Computed properties of Ti2NbMo5 (P42/mmc)

Ti2NbMo5 was modelled from V3Mo5 (Im-3m) by replacing V by Ti, then replacing 33.3% of the Ti by Nb in an ordered pattern, then rearranging the Nb and Ti atoms into a pattern of space group P42/mmc.

Structure relaxed by r2SCAN in the program VASP. Relaxed separately: PBEsol (Quantum ESPRESSO) and the machine-learned potential PET-OMAD-S.

Computing times, on virtual CPUs of a shared Intel Xeon server
Method | k-points | One run
r2SCAN (VASP) | 5×5×5 | not given
r2SCAN (GPAW) | 5×5×5 | 28 min on 8 CPUs
PBEsol (Quantum ESPRESSO) | 5×5×5 | not given
PET-OMAD-S | n/a | under 1 s on 1 CPU
One run is the wall time to compute the 16-atom cell from scratch, at fixed geometry with those k-points, plus any analysis of its bands, orbitals and charges, which differs between methods.

The density of states is a broadened average over interpolated bands, and can be 20% or more from the value at the Fermi level itself. The k-mesh alone can make changes of about 3% in the density of states, so its trend here is hardly resolved.

The crystal is tetragonal (P42/mmc). Its primitive cell in extended XYZ format, in Å:
16
Lattice="0 -6.3336 0 0 0 6.3349 -6.3336 0 0" pbc="T T T"
Nb -3.167 0 0
Nb -3.167 0 3.167
Ti 0 -3.167 3.167
Ti 0 -3.167 0
Ti 0 0 3.167
Ti -3.167 -3.167 0
Mo 0 0 0
Mo -3.167 -3.167 3.167
Mo -4.754 -4.746 1.584
Mo -1.58 -1.587 4.751
Mo -1.58 -4.746 1.584
Mo -4.754 -1.587 4.751
Mo -4.754 -4.746 4.751
Mo -1.58 -1.587 1.584
Mo -4.754 -1.587 1.584
Mo -1.58 -4.746 4.751

Property | Method and value
Formation energy (eV/atom) | r2SCAN gives −0.091, PBEsol gives −0.108, PET-OMAD-S gives −0.094
Volume per atom (Å³) | r2SCAN gives 15.88, PBEsol gives 15.45, PET-OMAD-S gives 15.51
Bulk modulus (GPa) | PET-OMAD-S gives 195
Density of states within 0.4 eV of E_F (states/eV per atom) | r2SCAN gives 0.97, PBEsol gives 0.95

It has no band gap in r2SCAN, and the states at the Fermi level are mainly Mo d and Ti d.

At 0 K, PET-OMAD-S finds no imaginary vibration at the zone centre.